Computed properties of Mg3Rh3In (R-3m)

The starting structure is a calculated one from the Alexandria database (agm005905803).

How was it computed?
The geometry is from r2SCAN (our DFT code, 500 eV cutoff) under symmetry constraints. Values from PBEsol (our DFT code), the machine-learned potential MACE-MPA-0 and the hybrid HSE06 (our DFT code) follow a separate relaxation.

Computing times, on virtual CPUs of a shared AMD EPYC server
Method | k-points | One run
r2SCAN (our DFT code) | 9×9×9 | 43 s on 1 CPU
r2SCAN (VASP) | 9×9×9 | not given
PBEsol (our DFT code) | 9×9×9 | 36 s on 1 CPU
LAK (VASP) | 9×9×9 | not given
SCAN+rVV10 (VASP) | 9×9×9 | not given
HSE06 (our DFT code) | 9×9×9 | 42 s on 12 CPUs
HSE12s (our DFT code) | 9×9×9 | 51 s on 12 CPUs
MACE-MPA-0 | n/a | under 1 s on 1 CPU
PBEsol+DMFT (w2dynamics) | 8×8×8 | not given
One run is the wall time to compute the 7-atom cell from scratch, at fixed geometry with those k-points, plus any analysis of its bands, orbitals and charges, which differs between methods. DMFT's k-points and times are for primitive cells, which can have fewer atoms, and one run covers its bands and all the iterations of its loop.

HSE06 tends to make a metal's bands too wide and its moments too large, so a GGA is often nearer to measurement. The density of states is a broadened average over interpolated bands, and can be 20% or more from the value at the Fermi level itself.

Where are the atoms?
The crystal is trigonal (R-3m). Its primitive cell in JSON:
{"lattice_angstrom": [[4.4028, 2.542, 1.7871], [-4.4028, 2.542, 1.7871], [0.0, -5.0839, 1.7871]], "species": ["Mg", "Mg", "Mg", "Rh", "Rh", "Rh", "In"], "fractional": [[0.0, 0.0, 0.5], [0.5, 0.0, 0.0], [0.0, 0.5, 0.0], [0.5, 0.5, 0.0], [0.0, 0.5, 0.5], [0.5, 0.0, 0.5], [0.5, 0.5, 0.5]]}

What does the calculation predict?
Formation energy (eV/atom): r2SCAN gives −0.519, PBEsol gives −0.435, MACE-MPA-0 gives −0.497, HSE06 gives −0.660
Bulk modulus (GPa): PBEsol gives 114, MACE-MPA-0 gives 92, HSE06 gives 113
Density of states within 0.4 eV of E_F (states/eV per atom): r2SCAN gives 0.28, PBEsol gives 0.30, HSE06 gives 0.22
Shear modulus (GPa): PBEsol gives 62, MACE-MPA-0 gives 52, HSE06 gives 64

What is known of its stability?
At 0 K, PBEsol finds no imaginary vibration at the zone centre.